Relaxed structures: ThMn2Ge2

Films of ThMn2Ge2 with (100) faces were cut to different thicknesses. Each has the bulk's composition, and bare surfaces. Indices refer to the conventional cell of the ordered crystal (I4/mmm). The in-plane lattice was held at the bulk's, and all atoms relaxed.

ThMn2Ge2 (I4/mmm), spin-polarized, relaxed in PBEsol:
{"group": "I4/mmm", "cell": {"a": 3.982, "c": 10.688}, "sites": [["Ge", "4e", 0, 0, 0.3765], ["Mn", "4d", 0, 0.5, 0.25], ["Th", "2a", 0, 0, 0]]}

The (100) surface of ThMn2Ge2 (I4/mmm), 4.0 Å film, spin-polarized, relaxed in PBEsol:
10
Lattice="10.6884 0 0 0 3.9815 0 0 0 14.9907" pbc="T T F"
Ge 1.446 1.991 6.127
Ge 9.242 1.991 6.127
Mn 2.641 0 6.718
Mn 8.047 0 6.718
Th 5.344 1.991 7.096
Th 0 0 7.895
Mn 2.703 1.991 8.273
Mn 7.985 1.991 8.273
Ge 3.898 0 8.864
Ge 6.79 0 8.864

The (100) surface of ThMn2Ge2 (I4/mmm), 6.0 Å film, spin-polarized, relaxed in PBEsol:
15
Lattice="10.6884 0 0 0 3.9815 0 0 0 16.9815" pbc="T T F"
Ge 1.34 1.991 6.468
Ge 9.349 1.991 6.468
Th 5.344 1.991 6.561
Mn 2.642 0 6.703
Mn 8.047 0 6.703
Th 0 0 8.491
Ge 4.123 0 8.491
Ge 6.565 0 8.491
Mn 2.766 1.991 8.491
Mn 7.923 1.991 8.491
Mn 2.642 0 10.279
Mn 8.047 0 10.279
Th 5.344 1.991 10.42
Ge 1.34 1.991 10.513
Ge 9.349 1.991 10.513

The (100) surface of ThMn2Ge2 (I4/mmm), 8.0 Å film, spin-polarized, relaxed in PBEsol:
20
Lattice="10.6884 0 0 0 3.9815 0 0 0 18.9722" pbc="T T F"
Ge 1.555 1.991 6.347
Ge 9.134 1.991 6.347
Th 5.344 1.991 6.706
Mn 2.788 0 6.767
Mn 7.9 0 6.767
Th 0 0 8.154
Mn 2.802 1.991 8.507
Mn 7.887 1.991 8.507
Ge 4.112 0 8.73
Ge 6.576 0 8.73
Ge 1.232 1.991 10.242
Ge 9.456 1.991 10.242
Mn 2.543 0 10.466
Mn 8.146 0 10.466
Th 5.344 1.991 10.818
Mn 2.556 1.991 12.205
Mn 8.133 1.991 12.205
Th 0 0 12.266
Ge 3.79 0 12.625
Ge 6.899 0 12.625
